Computed properties of Fe3Pt2Ni5 (P4/mmm)

The starting structure is that of NiFe (P4/mmm), with 2/5 of the Fe replaced by Pt in one ordered arrangement.

PBEsol: plane-wave DFT (VASP), gave the structure
SevenNet-l3i5: machine-learned potential, relaxed for itself
r2SCAN: meta-GGA DFT (VASP), at the PBEsol geometry

Computing times, on virtual CPUs of a shared Intel Xeon server
Method | k-points | One run
PBEsol (VASP) | 12×12×2 | not given
r2SCAN (VASP) | 12×12×2 | not given
MN15-L (VASP) | 12×12×2 | not given
SevenNet-l3i5 | n/a | under 1 s on 1 CPU
PBEsol+DMFT (w2dynamics) | 14×14×2 | 16 min on 16 CPUs
One run is the wall time to compute the 10-atom cell from scratch, at fixed geometry with those k-points, plus any analysis of its bands, orbitals and charges, which differs between methods. DMFT's k-points and times are for primitive cells, which can have fewer atoms, and one run covers its bands and all the iterations of its loop.

The anisotropy is the energy with the spins across an axis, as a mean over such directions, less that with them along it. Here that axis is the crystal's main axis of symmetry. It is the spin-orbit part alone, with no dipolar or shape energy, for a perfectly ordered crystal at 0 K, from the magnetic force theorem on a finer k-mesh than the one listed (in the first method, 25×25×4). In tests on 17 metals, PBEsol gave the measured sign for 16, but came within a factor of two for only 10. The spins were started parallel, and another order may lie lower.

Tetragonal, P4/mmm (No. 123), with a = 2.578 Å, c = 17.654 Å
Fe 1a (0, 0, 0), 2g (0, 0, 0.4047)
Ni 2h (1/2, 1/2, 0.0945), 2h (1/2, 1/2, 0.3098), 1d (1/2, 1/2, 1/2)
Pt 2g (0, 0, 0.2022)

Property | Method and value
Formation energy (eV/atom) | PBEsol gives −0.038, SevenNet-l3i5 gives −0.081
Spin moment per atom (μB) | PBEsol gives 1.14, r2SCAN gives 1.27
Volume per atom (Å³) | PBEsol gives 11.74, SevenNet-l3i5 gives 12.13
Magnetocrystalline anisotropy (positive for an easy axis), in meV/atom | PBEsol gives −0.172

It has no band gap in PBEsol, and the states at the Fermi level are mainly Ni d and Fe d. With levels on about a quarter more k-points along each axis than its usual fine mesh, PBEsol gives a magnetocrystalline anisotropy (positive for an easy axis) of −0.216 meV/atom. The force field EAM has no result, as it relaxes the parent to another structure. Dynamical mean-field theory (PBEsol+DMFT in w2dynamics; U = 6.6 eV and J = 0.82 eV on Fe d; U = 8.5 eV and J = 0.93 eV on Ni d) describes the paramagnet at 600 K. Such results depend on U and J. The paramagnet is a bad metal, in which d electrons of Fe scatter too strongly to form quasiparticles, so it has no mass enhancement. It has unscreened d moments of up to 2.4 μB.

At 0 K, SevenNet-l3i5 finds no imaginary vibration at the zone centre.